Relaxed structures: ZrNi2Si2

In ZrNi2Si2, every Ni atom was replaced by Pd or Pt. Each began in the structure of ZrNi2Si2, and the atoms and the lattice relaxed within its symmetry.

ZrPd2Si2 (I4/mmm), held on the lattice of ZrNi2Si2, relaxed in PBEsol (VASP):
{"group": "I4/mmm", "cell": {"a": 3.733, "c": 9.634}, "sites": [["Pd", "4d", 0, 0.5, 0.25], ["Si", "4e", 0, 0, 0.3899], ["Zr", "2a", 0, 0, 0]]}

ZrPd2Si2 (I4/mmm), held on the lattice of ZrNi2Si2, relaxed in LDA (GPAW):
{"group": "I4/mmm", "cell": {"a": 3.702, "c": 9.562}, "sites": [["Pd", "4d", 0, 0.5, 0.25], ["Si", "4e", 0, 0, 0.39], ["Zr", "2a", 0, 0, 0]]}
